Relaxed structures from a DFT study of As on Ti's site in TiO2 (I41/amd)

They can include metastable forms and reference structures, such as a clean host or a free molecule. Learned potentials proposed many of the starting structures, and made any amorphous part.

A periodic cell (AsO48Ti23, charge +1), relaxed in r2SCAN:
72
Lattice="0 0 9.58 -7.5551 7.5551 0 -9.4438 -1.8888 4.79" pbc="T T T"
Ti -3.764 2.829 1.151
Ti -7.559 6.624 1.245
O -5.652 2.837 1.584
O -9.45 6.621 1.623
O -3.731 2.829 3.132
O -7.539 2.808 3.184
O -11.33 6.58 3.19
O -7.56 6.583 3.206
Ti -5.667 -0.952 3.589
Ti -5.664 2.843 3.572
Ti -9.447 2.852 3.594
Ti -9.455 6.607 3.615
O -5.632 0.949 3.98
O -1.879 0.93 4
O -13.215 4.721 3.995
O -5.643 4.719 3.995
O -9.438 4.676 4.052
O -9.443 0.945 4.159
O -5.678 -0.945 5.571
O -13.217 2.833 5.571
O -5.675 2.838 5.562
O -9.442 6.596 5.6
O -9.449 -0.873 5.654
O -9.441 2.76 5.653
Ti -5.681 0.948 5.943
As -9.442 0.944 5.985
Ti -1.895 0.937 5.991
Ti -13.221 4.721 5.987
Ti -9.439 4.706 6.035
Ti -5.668 4.719 5.988
O -11.257 0.944 6.322
O -7.628 0.947 6.32
O -3.792 0.947 6.376
O -15.11 4.734 6.405
O -11.331 4.72 6.404
O -7.55 4.727 6.415
O -9.444 0.941 7.814
O -5.712 0.944 7.922
O -1.905 0.958 7.979
O -13.22 4.713 7.981
O -9.437 4.738 7.996
O -5.666 4.739 7.982
Ti -11.351 0.942 8.379
Ti -7.538 0.943 8.379
Ti -3.783 0.93 8.363
Ti -15.102 4.723 8.387
Ti -11.34 4.718 8.389
Ti -7.542 4.725 8.403
O -7.567 -0.939 8.785
O -11.305 2.825 8.787
O -7.558 2.849 8.787
O -3.798 2.826 8.77
O -11.347 6.611 8.782
O -7.554 6.656 8.842
O -11.315 0.937 10.343
O -7.589 0.952 10.339
O -3.784 0.939 10.352
O -15.123 4.728 10.375
O -11.332 4.718 10.374
O -7.564 4.737 10.39
Ti -7.552 -0.947 10.778
Ti -11.334 2.833 10.775
Ti -7.548 2.84 10.777
Ti -11.33 6.612 10.777
O -9.451 -0.918 11.216
O -5.672 -0.929 11.181
O -13.217 2.831 11.18
O -9.438 2.824 11.212
O -7.56 -0.929 12.77
O -11.326 2.804 12.768
Ti -9.442 -0.965 13.177
Ti -13.22 2.84 13.167

A periodic cell (AsO48Ti23, charge -1), relaxed in r2SCAN:
72
Lattice="0 0 9.58 -7.5551 7.5551 0 -9.4438 -1.8888 4.79" pbc="T T T"
Ti -3.797 2.834 1.217
Ti -7.552 6.593 1.177
O -5.683 2.83 1.614
O -9.444 6.601 1.597
O -3.816 2.829 3.219
O -7.566 2.853 3.181
O -11.332 6.631 3.183
O -7.548 6.638 3.181
Ti -5.662 -0.941 3.594
Ti -9.446 2.836 3.589
Ti -5.679 2.825 3.602
Ti -9.435 6.619 3.584
O -9.441 0.942 3.923
O -5.692 0.939 4.005
O -1.904 0.956 4.002
O -13.217 4.719 4.001
O -5.682 4.723 4.002
O -9.458 4.76 3.965
O -9.459 -1.003 5.523
O -9.432 2.893 5.525
O -5.649 -0.946 5.583
O -13.245 2.837 5.581
O -5.67 2.834 5.588
O -9.448 6.627 5.57
As -9.443 0.946 5.988
Ti -5.649 0.943 6.01
Ti -1.877 0.957 5.987
Ti -13.221 4.722 5.985
Ti -9.448 4.741 5.968
Ti -5.666 4.725 5.986
O -3.764 0.949 6.403
O -11.394 0.971 6.449
O -15.109 4.721 6.392
O -11.336 4.73 6.393
O -7.557 4.74 6.387
O -7.499 0.921 6.45
O -1.875 0.918 7.971
O -5.625 0.953 8.006
O -13.218 4.714 7.972
O -9.446 4.691 7.97
O -5.662 4.695 7.971
O -9.441 0.943 8.058
Ti -11.342 0.947 8.383
Ti -7.554 0.937 8.385
Ti -3.765 0.944 8.392
Ti -15.111 4.721 8.383
Ti -11.328 4.721 8.384
Ti -7.559 4.707 8.372
O -7.519 -0.955 8.797
O -11.355 2.841 8.798
O -7.532 2.819 8.792
O -3.749 2.835 8.798
O -11.314 6.606 8.792
O -7.543 6.569 8.757
O -7.544 0.938 10.401
O -3.78 0.945 10.379
O -11.351 0.953 10.401
O -15.103 4.719 10.37
O -11.344 4.729 10.37
O -7.555 4.709 10.361
Ti -7.555 -0.942 10.78
Ti -11.333 2.83 10.778
Ti -7.567 2.824 10.775
Ti -11.333 6.608 10.78
O -9.437 -0.953 11.152
O -5.661 -0.947 11.188
O -13.229 2.845 11.185
O -9.453 2.847 11.153
O -7.544 -0.974 12.762
O -11.339 2.85 12.763
Ti -9.44 -0.953 13.169
Ti -13.223 2.826 13.173

A periodic cell (AsO48Ti23, atomic moments summing to 0.9 μB), relaxed in r2SCAN:
72
Lattice="0 0 9.58 -7.5551 7.5551 0 -9.4438 -1.8888 4.79" pbc="T T T"
Ti -3.771 2.831 1.171
Ti -7.557 6.616 1.21
O -5.665 2.832 1.592
O -9.445 6.614 1.608
O -7.553 2.825 3.183
O -3.768 2.829 3.161
O -11.331 6.6 3.182
O -7.555 6.601 3.195
Ti -5.665 -0.946 3.586
Ti -9.446 2.844 3.6
Ti -5.672 2.834 3.577
Ti -9.443 6.609 3.599
O -5.655 0.945 3.983
O -1.882 0.942 3.991
O -13.215 4.72 3.992
O -9.45 4.712 4.015
O -5.656 4.721 3.993
O -9.44 0.943 4.078
O -9.456 -0.915 5.606
O -5.666 -0.945 5.572
O -13.228 2.834 5.571
O -9.433 2.802 5.607
O -5.676 2.835 5.568
O -9.446 6.607 5.583
As -9.442 0.944 5.985
Ti -5.671 0.947 5.968
Ti -1.885 0.944 5.979
Ti -13.221 4.72 5.981
Ti -9.443 4.713 6.001
Ti -5.667 4.721 5.983
O -7.585 0.935 6.36
O -11.302 0.955 6.359
O -3.777 0.951 6.383
O -15.11 4.732 6.394
O -11.332 4.719 6.394
O -7.553 4.731 6.398
O -9.441 0.941 7.886
O -1.892 0.942 7.972
O -5.675 0.95 7.951
O -13.22 4.711 7.971
O -9.441 4.722 7.986
O -5.665 4.72 7.972
Ti -11.348 0.944 8.364
Ti -7.541 0.941 8.369
Ti -3.774 0.936 8.369
Ti -15.107 4.721 8.379
Ti -11.334 4.718 8.381
Ti -7.552 4.721 8.386
O -7.549 -0.945 8.782
O -11.321 2.831 8.784
O -7.553 2.837 8.783
O -3.78 2.829 8.771
O -11.337 6.608 8.781
O -7.549 6.619 8.805
O -11.329 0.943 10.357
O -7.573 0.945 10.358
O -3.779 0.941 10.358
O -15.115 4.724 10.367
O -11.336 4.722 10.368
O -7.561 4.723 10.373
Ti -7.557 -0.942 10.774
Ti -11.329 2.827 10.77
Ti -7.557 2.832 10.772
Ti -11.331 6.611 10.774
O -9.445 -0.928 11.189
O -5.668 -0.935 11.179
O -13.22 2.835 11.177
O -9.445 2.828 11.189
O -7.556 -0.946 12.765
O -11.33 2.818 12.763
Ti -9.442 -0.958 13.182
Ti -13.222 2.832 13.164

A periodic cell (AsO96Ti47, charge +1), relaxed in r2SCAN:
144
Lattice="0 -7.5551 9.58 0 7.5551 9.58 -11.3326 -7.5551 0" pbc="T T T"
O -3.779 -2.832 0.788
Ti -7.569 -4.725 1.15
Ti 0.001 -0.934 1.238
O -5.687 -4.722 1.586
O -1.89 -0.939 1.611
O -7.602 -4.721 3.133
O -3.796 -4.722 3.178
O -3.778 -0.951 3.185
O 0.001 -0.953 3.199
Ti -9.433 -8.501 3.597
Ti -9.43 -4.721 3.596
Ti -5.676 -4.722 3.572
Ti -1.898 -0.95 3.597
O -9.459 -6.608 3.998
O -5.688 -6.605 3.988
O -5.688 -2.839 3.988
O -1.893 -2.839 3.999
O -1.871 0.942 3.998
O -9.45 -8.499 5.584
O -9.488 -4.72 5.563
O -5.678 -4.722 5.564
O -1.898 -4.725 5.576
O -5.667 -0.944 5.573
O -1.885 -0.949 5.584
O -1.846 2.831 5.563
Ti -9.437 -10.39 5.987
Ti -9.453 -6.614 5.991
Ti -5.675 -6.608 5.98
Ti -9.453 -2.824 5.989
Ti -5.676 -2.835 5.98
Ti -1.897 -2.842 5.984
Ti -5.657 0.946 5.98
Ti -1.88 0.935 5.989
O -7.565 -6.599 6.391
O -3.781 -6.611 6.386
O -0.001 -2.86 6.411
O -7.566 -2.845 6.392
O -3.782 -2.832 6.387
O 0 0.928 6.414
O -3.767 0.956 6.392
O 0 4.737 6.414
O -9.443 -10.404 7.974
O -9.453 -6.622 7.983
O -5.672 -6.613 7.966
O -1.89 -6.597 7.974
O -9.453 -2.824 7.983
O -5.672 -2.832 7.968
O -1.889 -2.849 7.975
O -5.66 0.943 7.968
O -1.879 0.934 7.983
O -1.88 4.731 7.982
Ti -7.55 -10.38 8.371
Ti -7.557 -6.611 8.381
Ti -3.783 -6.619 8.371
Ti -7.559 -2.837 8.381
Ti -3.786 -2.822 8.372
Ti -0.004 -2.814 8.375
Ti -7.547 0.933 8.372
Ti -3.774 0.948 8.382
Ti 0 0.941 8.407
Ti 0 4.724 8.406
O -7.556 -8.5 8.784
O -3.775 -8.5 8.783
O -7.56 -4.724 8.786
O -3.784 -4.721 8.768
O 0 -0.984 8.838
O -7.557 -0.948 8.783
O -3.775 -0.941 8.783
O -3.771 2.835 8.786
O 0.001 2.833 8.802
O 0 6.649 8.837
O 0 -4.722 8.94
O -7.561 -10.388 10.358
O -7.554 -6.613 10.368
O -3.772 -6.612 10.357
O 0.001 -6.538 10.436
O 0 -2.906 10.437
O -7.554 -2.836 10.369
O -3.774 -2.829 10.358
O -7.559 0.94 10.359
O -3.779 0.946 10.369
O 0 0.932 10.386
O 0 4.733 10.386
Ti -3.763 -4.72 10.729
Ti -7.553 -8.501 10.774
Ti -3.779 -8.499 10.773
Ti -7.546 -4.725 10.771
As 0 -4.722 10.772
Ti 0 -0.956 10.819
Ti -7.553 -0.949 10.774
Ti -3.779 -0.941 10.774
Ti -3.786 2.835 10.772
Ti 0 2.832 10.792
O -9.519 -12.278 11.11
O -1.813 -4.723 11.11
O -9.442 -8.504 11.192
O -5.666 -8.5 11.18
O -9.438 -4.722 11.186
O -5.645 -4.723 11.166
O -9.441 -0.94 11.191
O -5.666 -0.945 11.18
O -1.891 -0.949 11.191
O -1.894 2.832 11.186
O 0.001 -4.722 12.607
O -3.729 -4.721 12.712
O -7.553 -8.493 12.765
O -7.535 -4.722 12.758
O -7.553 -0.95 12.765
O -3.778 -0.938 12.765
O 0.001 -0.935 12.779
O 0.001 2.833 12.77
Ti -9.433 -8.493 13.178
Ti -5.666 -8.499 13.169
Ti -9.436 -4.719 13.167
Ti -5.655 -4.721 13.151
Ti -1.902 -4.723 13.175
Ti -5.665 -0.944 13.168
Ti -1.898 -0.943 13.177
Ti -1.895 2.83 13.167
O -9.459 -10.385 13.578
O -9.437 -6.605 13.579
O -5.641 -6.605 13.568
O -9.438 -2.835 13.578
O -5.643 -2.839 13.568
O -1.87 -2.835 13.578
O -1.892 0.946 13.578
O -5.656 -4.722 15.143
O -9.449 -8.495 15.164
O -9.436 -4.719 15.156
O -5.667 -0.944 15.153
O -1.883 -0.945 15.164
Ti -9.436 -6.602 15.565
Ti -5.657 -2.836 15.56
Ti -1.879 -2.83 15.57
Ti -1.896 0.946 15.566
O -7.551 -6.611 15.967
O -7.551 -2.832 15.966
O -3.767 -2.844 15.971
O 0.001 0.972 15.99
O -5.661 -2.832 17.546
O -9.443 -6.596 17.555
Ti -11.329 -6.631 17.955
Ti -3.776 -2.833 17.96
O -7.548 -4.723 18.349

A periodic cell (AsO96Ti47, charge -1), relaxed in r2SCAN:
144
Lattice="0 -7.5551 9.58 0 7.5551 9.58 -11.3326 -7.5551 0" pbc="T T T"
O -3.78 -2.831 0.791
Ti -7.54 -4.725 1.215
O -5.646 -4.721 1.613
O -1.893 -0.956 1.608
O -7.519 -4.719 3.212
O -3.765 -4.723 3.189
O -3.78 -0.942 3.187
O 0 -0.936 3.19
Ti -9.447 -8.496 3.595
Ti -9.443 -4.719 3.593
Ti -5.656 -4.722 3.601
Ti -5.667 -0.944 3.596
Ti -1.886 -0.947 3.595
O -9.424 -6.615 4.006
O -5.654 -6.614 4.005
O -5.651 -2.83 4.006
O -1.887 -2.835 3.999
O -1.905 0.937 4.004
O -9.443 -8.495 5.583
O -9.424 -4.719 5.607
O -5.66 -4.722 5.59
O -1.89 -4.724 5.585
O -5.669 -0.944 5.586
O -1.894 -0.945 5.583
O -1.914 2.83 5.606
Ti -9.45 -10.382 5.985
Ti -9.439 -6.602 5.988
Ti -5.662 -6.611 5.992
Ti -9.44 -2.836 5.988
Ti -5.662 -2.832 5.992
Ti -1.885 -2.831 5.987
Ti -5.673 0.943 5.992
Ti -1.895 0.947 5.988
O -7.548 -6.616 6.398
O -3.778 -6.609 6.395
O -7.548 -2.827 6.397
O -3.777 -2.832 6.394
O -0.001 -2.82 6.368
O -3.787 0.939 6.396
O -0.001 0.953 6.385
O -0.001 4.714 6.384
O -9.438 -10.373 7.969
O -9.439 -6.606 7.975
O -5.666 -6.612 7.979
O -1.896 -6.627 7.97
O -9.439 -2.842 7.974
O -5.666 -2.835 7.978
O -1.896 -2.819 7.971
O -5.669 0.945 7.978
O -1.895 0.951 7.974
O -1.895 4.715 7.975
Ti -7.558 -10.395 8.384
Ti -7.555 -6.615 8.384
Ti -3.777 -6.605 8.384
Ti -0.003 -6.614 8.384
Ti -7.555 -2.836 8.383
Ti -3.776 -2.833 8.384
Ti 0 -2.83 8.384
Ti -7.559 0.944 8.384
Ti -3.78 0.947 8.383
Ti -0.001 0.948 8.372
Ti -0.001 4.718 8.372
O -11.33 -12.277 8.717
O -7.552 -8.502 8.792
O -3.78 -8.498 8.792
O -7.552 -4.725 8.789
O -3.772 -4.72 8.788
O -11.329 -0.975 8.76
O -7.552 -0.948 8.791
O -3.78 -0.941 8.791
O -0.003 -0.914 8.761
O -3.78 2.836 8.789
O 0 2.833 8.782
O -11.328 -10.336 10.327
O -0.007 -6.663 10.326
O -7.551 -10.388 10.371
O -7.557 -6.613 10.371
O -3.787 -6.611 10.371
O -7.558 -2.837 10.371
O -3.794 -2.827 10.37
O -7.543 0.939 10.37
O -3.779 0.948 10.371
O -0.002 0.958 10.362
O -0.002 4.708 10.362
Ti -7.557 -8.503 10.78
Ti -3.778 -8.497 10.78
Ti -7.563 -4.725 10.778
Ti -3.794 -4.719 10.794
As 0.001 -4.721 10.777
Ti -7.555 -0.947 10.778
Ti -3.779 -0.942 10.779
Ti -0.002 -0.931 10.764
Ti -3.771 2.836 10.778
Ti -0.001 2.833 10.774
Ti 0 6.597 10.764
O -9.392 -12.283 11.228
O -9.442 -8.487 11.189
O -5.667 -8.499 11.189
O -9.449 -4.722 11.186
O -5.689 -4.721 11.194
O -1.946 -4.714 11.229
O -9.441 -0.95 11.187
O -5.667 -0.944 11.189
O -1.893 -0.938 11.187
O -1.886 2.834 11.186
O -7.554 -8.503 12.767
O -7.57 -4.723 12.769
O -3.816 -4.726 12.794
O -0.001 -4.722 12.845
O -0.001 -0.954 12.771
O -7.554 -0.945 12.766
O -3.78 -0.946 12.766
O -0.001 2.832 12.767
Ti -9.448 -8.497 13.176
Ti -9.45 -4.72 13.179
Ti -5.681 -4.721 13.182
Ti -1.897 -4.726 13.172
Ti -5.667 -0.944 13.176
Ti -1.887 -0.948 13.175
Ti -1.886 2.831 13.178
O -9.426 -10.38 13.585
O -9.444 -6.609 13.579
O -5.681 -6.613 13.586
O -9.444 -2.831 13.578
O -5.679 -2.83 13.586
O -1.908 -2.829 13.586
O -1.887 0.942 13.578
O -9.443 -8.499 15.163
O -9.448 -4.72 15.164
O -5.677 -4.722 15.17
O -5.669 -0.944 15.166
O -1.894 -0.949 15.164
Ti -9.451 -6.612 15.567
Ti -5.673 -2.832 15.572
Ti -1.895 -2.842 15.568
Ti -1.885 0.938 15.565
O -0.002 0.933 15.948
O -7.558 -6.609 15.974
O -7.557 -2.834 15.975
O -3.787 -2.826 15.978
O -9.439 -6.628 17.55
O -5.668 -2.834 17.559
Ti -3.78 -2.83 17.964
O -7.562 -4.724 18.367

A periodic cell (AsO96Ti47, atomic moments summing to 0.9 μB), relaxed in r2SCAN:
144
Lattice="0 -7.5551 9.58 0 7.5551 9.58 -11.3326 -7.5551 0" pbc="T T T"
O -3.777 -2.83 0.79
Ti -7.563 -4.727 1.179
Ti 0 -0.94 1.215
O -5.672 -4.723 1.596
O -1.889 -0.945 1.608
O -7.57 -4.721 3.164
O -3.784 -4.722 3.183
O -3.778 -0.946 3.185
O 0 -0.95 3.197
Ti -9.442 -8.498 3.596
Ti -9.436 -4.721 3.582
Ti -5.671 -4.722 3.583
Ti -1.891 -0.948 3.596
O -9.451 -6.608 3.996
O -5.675 -6.609 3.995
O -5.673 -2.835 3.994
O -1.891 -2.837 4.001
O -1.879 0.943 3.996
O -9.447 -8.498 5.582
O -9.467 -4.721 5.575
O -5.672 -4.722 5.573
O -1.897 -4.725 5.581
O -5.668 -0.945 5.577
O -1.888 -0.948 5.583
O -1.869 2.83 5.576
Ti -9.447 -10.387 5.989
Ti -9.449 -6.608 5.987
Ti -5.669 -6.61 5.985
Ti -9.45 -2.833 5.986
Ti -5.67 -2.835 5.985
Ti -1.888 -2.838 5.989
Ti -5.664 0.945 5.985
Ti -1.883 0.942 5.986
O -7.559 -6.607 6.393
O -3.779 -6.612 6.392
O -7.56 -2.838 6.392
O -3.78 -2.831 6.392
O -0.001 -2.848 6.398
O -3.774 0.949 6.392
O 0 0.937 6.402
O -0.001 4.728 6.402
O -9.445 -10.396 7.976
O -9.447 -6.617 7.977
O -5.669 -6.613 7.973
O -1.889 -6.606 7.977
O -9.447 -2.831 7.977
O -5.67 -2.833 7.972
O -1.89 -2.841 7.979
O -5.664 0.942 7.972
O -1.887 0.94 7.977
O -1.887 4.725 7.977
Ti -7.556 -10.39 8.378
Ti -7.556 -6.615 8.381
Ti -3.778 -6.61 8.378
Ti -7.558 -2.838 8.381
Ti -3.781 -2.828 8.378
Ti -0.002 -2.823 8.394
Ti -7.554 0.938 8.378
Ti -3.776 0.948 8.381
Ti -0.001 0.941 8.393
Ti -0.001 4.724 8.393
O -7.555 -8.502 8.787
O -3.777 -8.498 8.787
O -7.556 -4.726 8.788
O -3.784 -4.719 8.777
O -0.001 -0.957 8.806
O -7.556 -0.949 8.786
O -3.776 -0.941 8.786
O -3.776 2.836 8.788
O 0 2.832 8.795
O 0.001 6.622 8.806
O 0 -4.723 8.882
O -7.56 -10.392 10.367
O -7.556 -6.615 10.369
O -3.775 -6.609 10.367
O 0 -6.572 10.404
O -0.001 -2.874 10.405
O -7.557 -2.837 10.369
O -3.779 -2.829 10.366
O -7.556 0.939 10.365
O -3.777 0.947 10.37
O 0 0.94 10.377
O 0 4.724 10.377
Ti -7.555 -8.504 10.775
Ti -3.777 -8.497 10.776
Ti -7.551 -4.727 10.775
Ti -3.769 -4.718 10.758
As 0 -4.723 10.775
Ti 0 -0.952 10.795
Ti -7.555 -0.949 10.775
Ti -3.777 -0.941 10.776
Ti -3.78 2.836 10.776
Ti 0.001 2.832 10.784
O -9.485 -12.279 11.147
O -1.849 -4.721 11.148
O -9.443 -8.501 11.188
O -5.666 -8.5 11.181
O -9.441 -4.723 11.187
O -5.66 -4.722 11.177
O -9.442 -0.942 11.188
O -5.666 -0.945 11.182
O -1.89 -0.948 11.188
O -1.89 2.832 11.187
O -3.763 -4.723 12.745
O 0.001 -4.722 12.669
O -7.554 -8.499 12.765
O -7.549 -4.723 12.763
O -7.554 -0.947 12.764
O -3.779 -0.943 12.765
O 0 -0.94 12.777
O 0 2.832 12.77
Ti -9.442 -8.497 13.176
Ti -5.666 -8.499 13.17
Ti -9.441 -4.719 13.173
Ti -5.663 -4.722 13.164
Ti -1.898 -4.725 13.161
Ti -5.666 -0.945 13.17
Ti -1.891 -0.947 13.176
Ti -1.892 2.829 13.173
O -9.451 -10.388 13.576
O -9.439 -6.608 13.58
O -5.657 -6.609 13.575
O -9.44 -2.832 13.579
O -5.657 -2.835 13.575
O -1.881 -2.837 13.576
O -1.891 0.942 13.58
O -9.447 -8.498 15.163
O -9.439 -4.72 15.16
O -5.663 -4.722 15.155
O -5.667 -0.945 15.158
O -1.888 -0.947 15.163
Ti -9.446 -6.607 15.568
Ti -5.664 -2.835 15.566
Ti -1.884 -2.838 15.566
Ti -1.887 0.942 15.569
O -7.554 -6.612 15.971
O -7.554 -2.832 15.971
O -3.774 -2.837 15.973
O 0 0.962 15.978
O -9.444 -6.605 17.558
O -5.665 -2.833 17.553
Ti -3.777 -2.83 17.961
Ti 0.001 0.933 17.974
O -7.55 -4.726 18.356

A periodic cell (AsO48Ti23, charge +1), relaxed in HSE06:
72
Lattice="0 0 9.58 -7.5551 7.5551 0 -9.4438 -1.8888 4.79" pbc="T T T"
Ti -3.771 2.834 1.147
Ti -7.558 6.622 1.247
O -5.658 2.839 1.6
O -9.449 6.621 1.633
O -3.725 2.829 3.116
O -7.537 2.809 3.174
O -11.327 6.581 3.177
O -7.559 6.58 3.195
Ti -5.663 -0.954 3.591
Ti -5.664 2.842 3.573
Ti -9.447 2.856 3.596
Ti -9.453 6.607 3.613
O -5.631 0.948 3.99
O -1.877 0.927 4.009
O -13.215 4.718 4.005
O -5.642 4.716 4.006
O -9.439 4.67 4.066
O -9.44 0.941 4.164
O -9.447 -0.871 5.642
O -5.679 -0.943 5.559
O -13.221 2.836 5.558
O -9.443 2.766 5.647
O -5.675 2.837 5.552
O -9.444 6.602 5.584
Ti -5.678 0.947 5.939
As -9.447 0.947 5.988
Ti -1.897 0.94 5.989
Ti -13.222 4.723 5.986
Ti -9.444 4.713 6.037
Ti -5.672 4.719 5.986
O -11.266 0.945 6.33
O -7.629 0.947 6.331
O -3.792 0.947 6.39
O -15.112 4.733 6.418
O -11.336 4.722 6.417
O -7.555 4.727 6.426
O -9.439 0.94 7.814
O -5.712 0.942 7.908
O -1.901 0.956 7.965
O -13.218 4.713 7.969
O -9.434 4.739 7.985
O -5.666 4.737 7.968
Ti -11.354 0.942 8.379
Ti -7.528 0.94 8.383
Ti -3.776 0.93 8.363
Ti -15.1 4.719 8.387
Ti -11.338 4.72 8.388
Ti -7.542 4.719 8.403
O -7.565 -0.941 8.797
O -11.307 2.824 8.799
O -7.556 2.845 8.799
O -3.8 2.824 8.78
O -11.346 6.611 8.794
O -7.551 6.656 8.855
O -11.319 0.941 10.33
O -3.784 0.944 10.342
O -7.586 0.953 10.33
O -15.123 4.729 10.363
O -11.333 4.721 10.362
O -7.562 4.737 10.377
Ti -7.552 -0.948 10.777
Ti -11.338 2.837 10.777
Ti -7.55 2.842 10.777
Ti -11.329 6.616 10.777
O -9.452 -0.92 11.226
O -5.674 -0.93 11.194
O -13.221 2.832 11.193
O -9.442 2.825 11.227
O -7.557 -0.931 12.758
O -11.323 2.805 12.759
Ti -9.439 -0.974 13.173
Ti -13.22 2.839 13.168

A periodic cell (AsO48Ti23, net moment 1 μB), relaxed in HSE06:
72
Lattice="0 0 9.58 -7.5551 7.5551 0 -9.4438 -1.8888 4.79" pbc="T T T"
Ti -3.778 2.832 1.177
Ti -7.558 6.611 1.209
O -5.673 2.833 1.605
O -9.447 6.613 1.619
O -7.549 2.824 3.17
O -3.766 2.827 3.152
O -11.329 6.6 3.169
O -7.554 6.596 3.183
Ti -5.663 -0.948 3.586
Ti -9.445 2.843 3.601
Ti -5.669 2.833 3.577
Ti -9.443 6.608 3.599
O -5.652 0.944 3.993
O -1.879 0.938 4.005
O -13.215 4.718 4.004
O -9.449 4.71 4.024
O -5.656 4.718 4.004
O -9.439 0.941 4.083
O -9.456 -0.92 5.594
O -5.667 -0.944 5.56
O -13.23 2.836 5.56
O -9.436 2.812 5.597
O -5.675 2.837 5.557
O -9.446 6.616 5.57
As -9.443 0.945 5.984
Ti -5.667 0.946 5.965
Ti -1.885 0.951 5.983
Ti -13.222 4.723 5.981
Ti -9.445 4.722 5.999
Ti -5.667 4.723 5.982
O -7.58 0.937 6.368
O -11.311 0.955 6.37
O -3.778 0.951 6.395
O -15.112 4.73 6.407
O -11.335 4.723 6.407
O -7.556 4.732 6.41
O -9.441 0.94 7.881
O -5.672 0.948 7.937
O -1.889 0.941 7.963
O -13.218 4.713 7.959
O -9.438 4.726 7.971
O -5.664 4.721 7.96
Ti -11.349 0.943 8.364
Ti -7.539 0.938 8.363
Ti -3.769 0.937 8.367
Ti -15.105 4.719 8.382
Ti -11.332 4.719 8.383
Ti -7.551 4.715 8.388
O -7.551 -0.948 8.793
O -11.32 2.831 8.796
O -7.553 2.833 8.792
O -3.784 2.828 8.788
O -11.336 6.61 8.793
O -7.546 6.615 8.816
O -11.332 0.948 10.347
O -7.57 0.945 10.343
O -3.78 0.943 10.348
O -15.118 4.726 10.357
O -11.336 4.722 10.357
O -7.561 4.722 10.362
Ti -7.56 -0.941 10.773
Ti -11.33 2.828 10.774
Ti -7.561 2.83 10.768
Ti -11.334 6.61 10.773
O -9.446 -0.93 11.198
O -5.671 -0.936 11.191
O -13.223 2.837 11.19
O -9.447 2.831 11.199
O -7.551 -0.947 12.753
O -11.33 2.818 12.755
Ti -9.44 -0.96 13.18
Ti -13.22 2.831 13.165

A periodic cell (AsO48Ti23, charge -1), relaxed in HSE06:
72
Lattice="0 0 9.58 -7.5551 7.5551 0 -9.4438 -1.8888 4.79" pbc="T T T"
Ti -3.798 2.834 1.22
Ti -7.553 6.589 1.173
O -5.683 2.833 1.627
O -9.446 6.601 1.607
O -3.82 2.828 3.214
O -7.566 2.851 3.17
O -11.334 6.629 3.17
O -7.548 6.631 3.168
Ti -5.665 -0.939 3.594
Ti -9.446 2.832 3.595
Ti -5.679 2.826 3.605
Ti -9.436 6.62 3.581
O -9.439 0.942 3.914
O -5.689 0.939 4.019
O -1.9 0.957 4.012
O -13.215 4.72 4.012
O -5.679 4.725 4.014
O -9.454 4.765 3.972
O -9.459 -1.021 5.509
O -9.435 2.91 5.51
O -5.65 -0.947 5.572
O -13.246 2.838 5.571
O -5.668 2.834 5.579
O -9.447 6.627 5.558
As -9.442 0.945 5.985
Ti -5.645 0.942 6.013
Ti -1.876 0.957 5.985
Ti -13.221 4.722 5.985
Ti -9.446 4.742 5.964
Ti -5.664 4.725 5.987
O -3.763 0.95 6.417
O -15.109 4.719 6.403
O -11.336 4.734 6.403
O -7.556 4.741 6.397
O -7.482 0.926 6.466
O -11.41 0.97 6.467
O -5.619 0.948 7.999
O -1.875 0.918 7.958
O -13.219 4.715 7.96
O -9.447 4.694 7.956
O -5.661 4.695 7.96
O -9.441 0.942 8.064
Ti -11.336 0.947 8.38
Ti -7.559 0.939 8.382
Ti -3.765 0.945 8.395
Ti -15.112 4.722 8.382
Ti -11.329 4.719 8.383
Ti -7.558 4.708 8.37
O -7.523 -0.955 8.807
O -11.352 2.84 8.808
O -7.534 2.82 8.804
O -3.75 2.835 8.811
O -11.313 6.605 8.801
O -7.543 6.564 8.764
O -7.559 4.706 10.348
O -7.545 0.937 10.39
O -3.784 0.945 10.369
O -11.353 0.954 10.391
O -15.107 4.718 10.358
O -11.345 4.729 10.358
Ti -7.557 -0.941 10.779
Ti -11.331 2.829 10.778
Ti -7.568 2.821 10.775
Ti -11.334 6.608 10.778
O -9.438 -0.953 11.165
O -5.662 -0.946 11.199
O -13.228 2.845 11.197
O -9.453 2.85 11.166
O -7.545 -0.973 12.749
O -11.339 2.848 12.749
Ti -9.442 -0.946 13.175
Ti -13.221 2.826 13.174
